Relaxed structures: Ag3As

Biaxial strain was applied to Ag3As in the (001) plane. Positive strain is tensile. The atoms and the rest of the lattice relaxed, so that the only stress is the imposed one.

Ag3As (Pmm2), relaxed in r2SCAN (VASP):
{"group": "Pmm2", "cell": {"a": 2.988, "b": 4.693, "c": 5.106}, "sites": [["Ag", "1b", 0, 0.5, 0.6662], ["Ag", "1c", 0.5, 0, 0.4968], ["Ag", "1d", 0.5, 0.5, 0.1692], ["As", "1a", 0, 0, 0.9878]]}

Ag3As (Pmm2), relaxed in PBEsol (GPAW):
{"group": "Pmm2", "cell": {"a": 2.989, "b": 4.64, "c": 4.942}, "sites": [["Ag", "1b", 0, 0.5, 0.6606], ["Ag", "1c", 0.5, 0, 0.5015], ["Ag", "1d", 0.5, 0.5, 0.1605], ["As", "1a", 0, 0, 0.9974]]}

Ag3As (Pmm2), relaxed in optB86b-vdW (VASP):
{"group": "Pmm2", "cell": {"a": 2.997, "b": 4.699, "c": 5.029}, "sites": [["Ag", "1b", 0, 0.5, 0.6617], ["Ag", "1c", 0.5, 0, 0.4997], ["Ag", "1d", 0.5, 0.5, 0.1636], ["As", "1a", 0, 0, 0.9951]]}

Ag3As (Pmm2), relaxed in rev-vdW-DF2 (CP2K):
{"group": "Pmm2", "cell": {"a": 3.005, "b": 4.741, "c": 5.088}, "sites": [["Ag", "1b", 0, 0.5, 0.6625], ["Ag", "1c", 0.5, 0, 0.4985], ["Ag", "1d", 0.5, 0.5, 0.1651], ["As", "1a", 0, 0, 0.9938]]}

Ag3As (Pmm2), -2% biaxial strain in the (001) plane, relaxed in r2SCAN (VASP):
{"group": "Pmm2", "cell": {"a": 2.928, "b": 4.599, "c": 5.259}, "sites": [["Ag", "1b", 0, 0.5, 0.6694], ["Ag", "1c", 0.5, 0, 0.4942], ["Ag", "1d", 0.5, 0.5, 0.1733], ["As", "1a", 0, 0, 0.9831]]}

Ag3As (Pmm2), -2% biaxial strain in the (001) plane, relaxed in PBEsol (GPAW):
{"group": "Pmm2", "cell": {"a": 2.93, "b": 4.547, "c": 5.093}, "sites": [["Ag", "1b", 0, 0.5, 0.6661], ["Ag", "1c", 0.5, 0, 0.4971], ["Ag", "1d", 0.5, 0.5, 0.1658], ["As", "1a", 0, 0, 0.9909]]}

Ag3As (Pmm2), -2% biaxial strain in the (001) plane, relaxed in optB86b-vdW (VASP):
{"group": "Pmm2", "cell": {"a": 2.937, "b": 4.605, "c": 5.183}, "sites": [["Ag", "1b", 0, 0.5, 0.6664], ["Ag", "1c", 0.5, 0, 0.4958], ["Ag", "1d", 0.5, 0.5, 0.1689], ["As", "1a", 0, 0, 0.9889]]}

Ag3As (Pmm2), -2% biaxial strain in the (001) plane, relaxed in rev-vdW-DF2 (CP2K):
{"group": "Pmm2", "cell": {"a": 2.943, "b": 4.647, "c": 5.24}, "sites": [["Ag", "1b", 0, 0.5, 0.6668], ["Ag", "1c", 0.5, 0, 0.495], ["Ag", "1d", 0.5, 0.5, 0.1701], ["As", "1a", 0, 0, 0.9881]]}

Ag3As (Pmm2), -1% biaxial strain in the (001) plane, relaxed in r2SCAN (VASP):
{"group": "Pmm2", "cell": {"a": 2.958, "b": 4.646, "c": 5.18}, "sites": [["Ag", "1b", 0, 0.5, 0.6678], ["Ag", "1c", 0.5, 0, 0.4956], ["Ag", "1d", 0.5, 0.5, 0.1713], ["As", "1a", 0, 0, 0.9853]]}

Ag3As (Pmm2), -1% biaxial strain in the (001) plane, relaxed in PBEsol (GPAW):
{"group": "Pmm2", "cell": {"a": 2.96, "b": 4.594, "c": 5.014}, "sites": [["Ag", "1b", 0, 0.5, 0.6633], ["Ag", "1c", 0.5, 0, 0.4993], ["Ag", "1d", 0.5, 0.5, 0.1631], ["As", "1a", 0, 0, 0.9943]]}

Ag3As (Pmm2), -1% biaxial strain in the (001) plane, relaxed in optB86b-vdW (VASP):
{"group": "Pmm2", "cell": {"a": 2.967, "b": 4.652, "c": 5.104}, "sites": [["Ag", "1b", 0, 0.5, 0.6639], ["Ag", "1c", 0.5, 0, 0.4979], ["Ag", "1d", 0.5, 0.5, 0.1661], ["As", "1a", 0, 0, 0.9921]]}

Ag3As (Pmm2), -1% biaxial strain in the (001) plane, relaxed in rev-vdW-DF2 (CP2K):
{"group": "Pmm2", "cell": {"a": 2.973, "b": 4.694, "c": 5.165}, "sites": [["Ag", "1b", 0, 0.5, 0.6646], ["Ag", "1c", 0.5, 0, 0.4968], ["Ag", "1d", 0.5, 0.5, 0.1677], ["As", "1a", 0, 0, 0.991]]}

Ag3As (Pmm2), +1% biaxial strain in the (001) plane, relaxed in r2SCAN (VASP):
{"group": "Pmm2", "cell": {"a": 3.018, "b": 4.74, "c": 5.035}, "sites": [["Ag", "1b", 0, 0.5, 0.6646], ["Ag", "1c", 0.5, 0, 0.4978], ["Ag", "1d", 0.5, 0.5, 0.1673], ["As", "1a", 0, 0, 0.9902]]}

Ag3As (Pmm2), +1% biaxial strain in the (001) plane, relaxed in PBEsol (GPAW):
{"group": "Pmm2", "cell": {"a": 3.019, "b": 4.686, "c": 4.88}, "sites": [["Ag", "1b", 0, 0.5, 0.658], ["Ag", "1c", 0.5, 0, 0.5036], ["Ag", "1d", 0.5, 0.5, 0.158], ["As", "1a", 0, 0, 0.0003]]}

Ag3As (Pmm2), +1% biaxial strain in the (001) plane, relaxed in optB86b-vdW (VASP):
{"group": "Pmm2", "cell": {"a": 3.027, "b": 4.746, "c": 4.962}, "sites": [["Ag", "1b", 0, 0.5, 0.6592], ["Ag", "1c", 0.5, 0, 0.5018], ["Ag", "1d", 0.5, 0.5, 0.161], ["As", "1a", 0, 0, 0.998]]}

Ag3As (Pmm2), +1% biaxial strain in the (001) plane, relaxed in rev-vdW-DF2 (CP2K):
{"group": "Pmm2", "cell": {"a": 3.033, "b": 4.789, "c": 5.021}, "sites": [["Ag", "1b", 0, 0.5, 0.6606], ["Ag", "1c", 0.5, 0, 0.5001], ["Ag", "1d", 0.5, 0.5, 0.163], ["As", "1a", 0, 0, 0.9963]]}

Ag3As (Pmm2), +2% biaxial strain in the (001) plane, relaxed in r2SCAN (VASP):
{"group": "Pmm2", "cell": {"a": 3.048, "b": 4.787, "c": 4.969}, "sites": [["Ag", "1b", 0, 0.5, 0.6634], ["Ag", "1c", 0.5, 0, 0.4985], ["Ag", "1d", 0.5, 0.5, 0.1659], ["As", "1a", 0, 0, 0.9922]]}

Ag3As (Pmm2), +2% biaxial strain in the (001) plane, relaxed in PBEsol (GPAW):
{"group": "Pmm2", "cell": {"a": 3.049, "b": 4.733, "c": 4.817}, "sites": [["Ag", "1b", 0, 0.5, 0.6544], ["Ag", "1c", 0.5, 0, 0.5068], ["Ag", "1d", 0.5, 0.5, 0.1544], ["As", "1a", 0, 0, 0.0044]]}

Ag3As (Pmm2), +2% biaxial strain in the (001) plane, relaxed in optB86b-vdW (VASP):
{"group": "Pmm2", "cell": {"a": 3.057, "b": 4.793, "c": 4.898}, "sites": [["Ag", "1b", 0, 0.5, 0.656], ["Ag", "1c", 0.5, 0, 0.5047], ["Ag", "1d", 0.5, 0.5, 0.1576], ["As", "1a", 0, 0, 0.0017]]}

Ag3As (Pmm2), +2% biaxial strain in the (001) plane, relaxed in rev-vdW-DF2 (CP2K):
{"group": "Pmm2", "cell": {"a": 3.063, "b": 4.837, "c": 4.96}, "sites": [["Ag", "1b", 0, 0.5, 0.6583], ["Ag", "1c", 0.5, 0, 0.502], ["Ag", "1d", 0.5, 0.5, 0.1606], ["As", "1a", 0, 0, 0.9991]]}

Ag3As (Pmm2), +2% biaxial strain in the (001) plane, other dimensions held, relaxed in r2SCAN (VASP):
{"group": "Pmm2", "cell": {"a": 3.048, "b": 4.787, "c": 5.106}, "sites": [["Ag", "1b", 0, 0.5, 0.6656], ["Ag", "1c", 0.5, 0, 0.4976], ["Ag", "1d", 0.5, 0.5, 0.1694], ["As", "1a", 0, 0, 0.9874]]}

Ag3As (Pmm2), +2% biaxial strain in the (001) plane, other dimensions held, relaxed in PBEsol (GPAW):
{"group": "Pmm2", "cell": {"a": 3.049, "b": 4.733, "c": 4.943}, "sites": [["Ag", "1b", 0, 0.5, 0.6587], ["Ag", "1c", 0.5, 0, 0.5031], ["Ag", "1d", 0.5, 0.5, 0.1593], ["As", "1a", 0, 0, 0.9989]]}

Ag3As (Pmm2), +2% biaxial strain in the (001) plane, other dimensions held, relaxed in optB86b-vdW (VASP):
{"group": "Pmm2", "cell": {"a": 3.057, "b": 4.793, "c": 5.03}, "sites": [["Ag", "1b", 0, 0.5, 0.6599], ["Ag", "1c", 0.5, 0, 0.5011], ["Ag", "1d", 0.5, 0.5, 0.1624], ["As", "1a", 0, 0, 0.9966]]}

Ag3As (Pmm2), +2% biaxial strain in the (001) plane, other dimensions held, relaxed in rev-vdW-DF2 (CP2K):
{"group": "Pmm2", "cell": {"a": 3.063, "b": 4.837, "c": 5.092}, "sites": [["Ag", "1b", 0, 0.5, 0.6612], ["Ag", "1c", 0.5, 0, 0.4996], ["Ag", "1d", 0.5, 0.5, 0.1642], ["As", "1a", 0, 0, 0.9951]]}
